Relaxed structures: Zr2N2Se

In Zr2N2Se, one N atom in 16 was replaced by Si, P or Ge. All runs used one cell of 40 atoms, in which the atoms and the lattice relaxed.

Zr2N2Se (P63/mmc), relaxed in r2SCAN+D3(BJ)-ATM:
{"group": "P6_3/mmc", "cell": {"a": 3.644, "c": 13.215}, "sites": [["N", "4f", "1/3", "2/3", 0.566], ["Se", "2b", 0, 0, 0.25], ["Zr", "4f", "1/3", "2/3", 0.0984]]}

Si substituting for N in Zr2N2Se (P63/mmc), 1 in 16, spin-polarized, relaxed in r2SCAN:
{"group": "P3m1", "cell": {"a": 7.422, "c": 13.245}, "sites": [["N", "1a", 0, 0, 0.9354], ["N", "1c", "2/3", "1/3", 0.0665], ["N", "1c", "2/3", "1/3", 0.4281], ["N", "3d", 0.0015, 0.5008, 0.9351], ["N", "3d", 0.1665, 0.333, 0.0662], ["N", "3d", 0.1668, 0.3336, 0.432], ["N", "3d", 0.5057, 0.0115, 0.5603], ["Se", "1b", "1/3", "2/3", 0.2486], ["Se", "1b", "1/3", "2/3", 0.7551], ["Se", "3d", 0.3318, 0.1659, 0.2484], ["Se", "3d", 0.3356, 0.1678, 0.7515], ["Si", "1a", 0, 0, 0.6098], ["Zr", "1a", 0, 0, 0.0975], ["Zr", "1a", 0, 0, 0.4001], ["Zr", "1c", "2/3", "1/3", 0.5925], ["Zr", "1c", "2/3", "1/3", 0.9046], ["Zr", "3d", 0.0005, 0.5002, 0.0969], ["Zr", "3d", 0.1659, 0.3318, 0.9045], ["Zr", "3d", 0.1904, 0.3808, 0.5943], ["Zr", "3d", 0.5014, 0.0028, 0.3979]]}

Si substituting for N in Zr2N2Se (P63/mmc), 1 in 16, spin-polarized, relaxed in PBEsol:
{"group": "P3m1", "cell": {"a": 7.372, "c": 13.085}, "sites": [["N", "1a", 0, 0, 0.9339], ["N", "1c", "2/3", "1/3", 0.068], ["N", "1c", "2/3", "1/3", 0.4262], ["N", "3d", 0.1661, 0.3322, 0.4316], ["N", "3d", 0.1669, 0.3337, 0.0672], ["N", "3d", 0.5, 0.0001, 0.9337], ["N", "3d", 0.5062, 0.0124, 0.5604], ["Se", "1b", "1/3", "2/3", 0.2492], ["Se", "1b", "1/3", "2/3", 0.756], ["Se", "3d", 0.3304, 0.1652, 0.2483], ["Se", "3d", 0.3313, 0.1657, 0.7479], ["Si", "1a", 0, 0, 0.6181], ["Zr", "1a", 0, 0, 0.0982], ["Zr", "1a", 0, 0, 0.4034], ["Zr", "1c", "2/3", "1/3", 0.5912], ["Zr", "1c", "2/3", "1/3", 0.9065], ["Zr", "3d", 0.0005, 0.5003, 0.0977], ["Zr", "3d", 0.166, 0.3321, 0.9051], ["Zr", "3d", 0.1915, 0.383, 0.5938], ["Zr", "3d", 0.5012, 0.0024, 0.3973]]}

Si substituting for N in Zr2N2Se (P63/mmc), 1 in 16, spin-polarized, relaxed in r2SCAN+D3(BJ)-ATM:
{"group": "P3m1", "cell": {"a": 7.403, "c": 13.198}, "sites": [["N", "1a", 0, 0, 0.9351], ["N", "1c", "2/3", "1/3", 0.0667], ["N", "1c", "2/3", "1/3", 0.428], ["N", "3d", 0.0014, 0.5007, 0.9349], ["N", "3d", 0.1665, 0.333, 0.0664], ["N", "3d", 0.1668, 0.3337, 0.4319], ["N", "3d", 0.5058, 0.0116, 0.5605], ["Se", "1b", "1/3", "2/3", 0.2486], ["Se", "1b", "1/3", "2/3", 0.7555], ["Se", "3d", 0.3317, 0.1659, 0.2484], ["Se", "3d", 0.3355, 0.1678, 0.7512], ["Si", "1a", 0, 0, 0.6097], ["Zr", "1a", 0, 0, 0.0978], ["Zr", "1a", 0, 0, 0.4], ["Zr", "1c", "2/3", "1/3", 0.5929], ["Zr", "1c", "2/3", "1/3", 0.9043], ["Zr", "3d", 0.0005, 0.5002, 0.0972], ["Zr", "3d", 0.1659, 0.3318, 0.9042], ["Zr", "3d", 0.1904, 0.3808, 0.5947], ["Zr", "3d", 0.5014, 0.0028, 0.3977]]}

P substituting for N in Zr2N2Se (P63/mmc), 1 in 16, relaxed in r2SCAN:
{"group": "P3m1", "cell": {"a": 7.402, "c": 13.283}, "sites": [["N", "1a", 0, 0, 0.9355], ["N", "1c", "2/3", "1/3", 0.0658], ["N", "1c", "2/3", "1/3", 0.4333], ["N", "3d", 0.0039, 0.5019, 0.9354], ["N", "3d", 0.1656, 0.3313, 0.0661], ["N", "3d", 0.1701, 0.3402, 0.4315], ["N", "3d", 0.5025, 0.005, 0.5642], ["P", "1a", 0, 0, 0.5785], ["Se", "1b", "1/3", "2/3", 0.2464], ["Se", "1b", "1/3", "2/3", 0.7528], ["Se", "3d", 0.3352, 0.1676, 0.249], ["Se", "3d", 0.3398, 0.1699, 0.7543], ["Zr", "1a", 0, 0, 0.097], ["Zr", "1a", 0, 0, 0.3906], ["Zr", "1c", "2/3", "1/3", 0.5963], ["Zr", "1c", "2/3", "1/3", 0.9024], ["Zr", "3d", 0.0008, 0.5004, 0.0966], ["Zr", "3d", 0.1655, 0.3309, 0.904], ["Zr", "3d", 0.1846, 0.3693, 0.5993], ["Zr", "3d", 0.5002, 0.0003, 0.4]]}

P substituting for N in Zr2N2Se (P63/mmc), 1 in 16, relaxed in PBEsol:
{"group": "P3m1", "cell": {"a": 7.347, "c": 13.135}, "sites": [["N", "1a", 0, 0, 0.9347], ["N", "1c", "2/3", "1/3", 0.0666], ["N", "1c", "2/3", "1/3", 0.4319], ["N", "3d", 0.0032, 0.5016, 0.9343], ["N", "3d", 0.1659, 0.3319, 0.0669], ["N", "3d", 0.1691, 0.3381, 0.4313], ["N", "3d", 0.5031, 0.0062, 0.5642], ["P", "1a", 0, 0, 0.5823], ["Se", "1b", "1/3", "2/3", 0.2474], ["Se", "1b", "1/3", "2/3", 0.7541], ["Se", "3d", 0.3351, 0.1676, 0.2488], ["Se", "3d", 0.3397, 0.1699, 0.7533], ["Zr", "1a", 0, 0, 0.0977], ["Zr", "1a", 0, 0, 0.3918], ["Zr", "1c", "2/3", "1/3", 0.5966], ["Zr", "1c", "2/3", "1/3", 0.9022], ["Zr", "3d", 0.0007, 0.5003, 0.097], ["Zr", "3d", 0.1655, 0.3309, 0.9034], ["Zr", "3d", 0.1854, 0.3708, 0.5996], ["Zr", "3d", 0.5003, 0.0007, 0.3995]]}

P substituting for N in Zr2N2Se (P63/mmc), 1 in 16, relaxed in r2SCAN+D3(BJ)-ATM:
{"group": "P3m1", "cell": {"a": 7.381, "c": 13.245}, "sites": [["N", "1a", 0, 0, 0.9352], ["N", "1c", "2/3", "1/3", 0.0659], ["N", "1c", "2/3", "1/3", 0.4332], ["N", "3d", 0.0037, 0.5018, 0.9351], ["N", "3d", 0.1657, 0.3314, 0.0662], ["N", "3d", 0.17, 0.3399, 0.4315], ["N", "3d", 0.5025, 0.005, 0.5644], ["P", "1a", 0, 0, 0.5784], ["Se", "1b", "1/3", "2/3", 0.2466], ["Se", "1b", "1/3", "2/3", 0.7532], ["Se", "3d", 0.3354, 0.1677, 0.2489], ["Se", "3d", 0.3396, 0.1698, 0.754], ["Zr", "1a", 0, 0, 0.0973], ["Zr", "1a", 0, 0, 0.3904], ["Zr", "1c", "2/3", "1/3", 0.5967], ["Zr", "1c", "2/3", "1/3", 0.9022], ["Zr", "3d", 0.0008, 0.5004, 0.0968], ["Zr", "3d", 0.1655, 0.3309, 0.9037], ["Zr", "3d", 0.1846, 0.3691, 0.5998], ["Zr", "3d", 0.5002, 0.0003, 0.3999]]}

Ge substituting for N in Zr2N2Se (P63/mmc), 1 in 16, spin-polarized, relaxed in r2SCAN:
{"group": "P3m1", "cell": {"a": 7.426, "c": 13.269}, "sites": [["Ge", "1a", 0, 0, 0.5985], ["N", "1a", 0, 0, 0.9357], ["N", "1c", "2/3", "1/3", 0.0665], ["N", "1c", "2/3", "1/3", 0.4294], ["N", "3d", 0.0029, 0.5015, 0.9358], ["N", "3d", 0.166, 0.3321, 0.0664], ["N", "3d", 0.1678, 0.3356, 0.4316], ["N", "3d", 0.5054, 0.0107, 0.5612], ["Se", "1b", "1/3", "2/3", 0.248], ["Se", "1b", "1/3", "2/3", 0.7553], ["Se", "3d", 0.3332, 0.1666, 0.2486], ["Se", "3d", 0.3391, 0.1695, 0.754], ["Zr", "1a", 0, 0, 0.097], ["Zr", "1a", 0, 0, 0.3941], ["Zr", "1c", "2/3", "1/3", 0.5938], ["Zr", "1c", "2/3", "1/3", 0.9038], ["Zr", "3d", 0.0007, 0.5004, 0.0966], ["Zr", "3d", 0.1657, 0.3314, 0.9044], ["Zr", "3d", 0.1909, 0.3819, 0.5957], ["Zr", "3d", 0.5012, 0.0024, 0.3984]]}

Ge substituting for N in Zr2N2Se (P63/mmc), 1 in 16, spin-polarized, relaxed in PBEsol:
{"group": "P3m1", "cell": {"a": 7.375, "c": 13.107}, "sites": [["Ge", "1a", 0, 0, 0.6059], ["N", "1a", 0, 0, 0.9341], ["N", "1c", "2/3", "1/3", 0.0681], ["N", "1c", "2/3", "1/3", 0.4276], ["N", "3d", 0.0013, 0.5006, 0.9342], ["N", "3d", 0.1663, 0.3326, 0.4317], ["N", "3d", 0.1665, 0.333, 0.0674], ["N", "3d", 0.506, 0.0119, 0.561], ["Se", "1b", "1/3", "2/3", 0.2493], ["Se", "1b", "1/3", "2/3", 0.7565], ["Se", "3d", 0.3321, 0.166, 0.2486], ["Se", "3d", 0.3366, 0.1683, 0.7509], ["Zr", "1a", 0, 0, 0.0973], ["Zr", "1a", 0, 0, 0.3962], ["Zr", "1c", "2/3", "1/3", 0.5933], ["Zr", "1c", "2/3", "1/3", 0.9055], ["Zr", "3d", 0.0006, 0.5003, 0.097], ["Zr", "3d", 0.1659, 0.3317, 0.9048], ["Zr", "3d", 0.1924, 0.3847, 0.5955], ["Zr", "3d", 0.5012, 0.0024, 0.3977]]}

Ge substituting for N in Zr2N2Se (P63/mmc), 1 in 16, spin-polarized, relaxed in r2SCAN+D3(BJ)-ATM:
{"group": "P3m1", "cell": {"a": 7.406, "c": 13.224}, "sites": [["Ge", "1a", 0, 0, 0.5982], ["N", "1a", 0, 0, 0.9354], ["N", "1c", "2/3", "1/3", 0.0666], ["N", "1c", "2/3", "1/3", 0.4292], ["N", "3d", 0.0027, 0.5013, 0.9355], ["N", "3d", 0.1661, 0.3322, 0.0665], ["N", "3d", 0.1676, 0.3353, 0.4316], ["N", "3d", 0.5054, 0.0107, 0.5614], ["Se", "1b", "1/3", "2/3", 0.2481], ["Se", "1b", "1/3", "2/3", 0.7557], ["Se", "3d", 0.3333, 0.1666, 0.2485], ["Se", "3d", 0.3387, 0.1693, 0.7535], ["Zr", "1a", 0, 0, 0.0973], ["Zr", "1a", 0, 0, 0.394], ["Zr", "1c", "2/3", "1/3", 0.5942], ["Zr", "1c", "2/3", "1/3", 0.9036], ["Zr", "3d", 0.0007, 0.5003, 0.0969], ["Zr", "3d", 0.1657, 0.3314, 0.9041], ["Zr", "3d", 0.191, 0.3819, 0.5962], ["Zr", "3d", 0.5012, 0.0024, 0.3983]]}
